Zr6InBi (Pm-3)

This crystal was built from Ti6InBi (Pm-3) by replacing Ti by Zr.

Method
Structure relaxed by r2SCAN in the program VASP. Also run on that structure: the hybrid HSE06 (VASP). Relaxed separately: PBEsol (VASP) and the machine-learned potential PET-MAD-S 1.6.

Computing times, on virtual CPUs of a shared AMD EPYC server
Method | k-points | One run
r2SCAN (VASP) | 7×7×7 | 6.1 min on 1 CPU
PBEsol (VASP) | 7×7×7 | 2 min on 1 CPU
r2SCAN+rVV10 (VASP) | 7×7×7 | 5.4 min on 2 CPUs
v2-sregTM (VASP) | 7×7×7 | 3.7 min on 1 CPU
HSE12s (VASP) | 6×6×6 | 27 min on 16 CPUs
HSE06 (VASP) | 6×6×6 | 26 min on 16 CPUs
PET-MAD-S 1.6 | n/a | under 1 s on 1 CPU
One run is the wall time to compute the 8-atom cell from scratch, at fixed geometry with those k-points, plus any analysis of its bands, orbitals and charges, which differs between methods. HSE12s (VASP) takes its exact exchange from every second k-point along each axis. HSE06 (VASP) takes its exact exchange from every second k-point along each axis.

HSE06 tends to make a metal's bands too wide and its moments too large, so a GGA is often nearer to measurement. The density of states is a broadened average over interpolated bands, and can be 20% or more from the value at the Fermi level itself.

Structure
The crystal is cubic (Pm-3). Its primitive cell in extended XYZ format, in Å:
8
Lattice="5.6731 0 0 0 5.6731 0 0 0 5.6731" pbc="T T T"
Zr 1.397 0 2.837
Zr 4.276 0 2.837
Zr 2.837 1.397 0
Zr 2.837 4.276 0
Zr 0 2.837 1.397
Zr 0 2.837 4.276
In 0 0 0
Bi 2.837 2.837 2.837

Properties
Property | Method and value
Formation energy (eV/atom) | r2SCAN gives −0.279, PBEsol gives −0.275, PET-MAD-S 1.6 gives −0.325
Volume per atom (Å³) | r2SCAN gives 22.82, PBEsol gives 22.02, PET-MAD-S 1.6 gives 22.91
Bulk modulus (GPa) | r2SCAN gives 102, PBEsol gives 106, PET-MAD-S 1.6 gives 92
Density of states at E_F (states/eV per atom) | r2SCAN gives 1.28, HSE06 gives 0.94, PBEsol gives 1.37
Shear modulus (GPa) | r2SCAN gives 37, PBEsol gives 37, PET-MAD-S 1.6 gives 49
Debye temperature from elasticity (K) | r2SCAN gives 256, PBEsol gives 254, PET-MAD-S 1.6 gives 291
Highest phonon at Γ (cm⁻¹) | PBEsol gives 235, PET-MAD-S 1.6 gives 207

It has no band gap in r2SCAN, and the states at the Fermi level are mainly Zr d. It has none in HSE12s or HSE06 either.

Stability
At 0 K, PBEsol finds no imaginary vibration at the zone centre.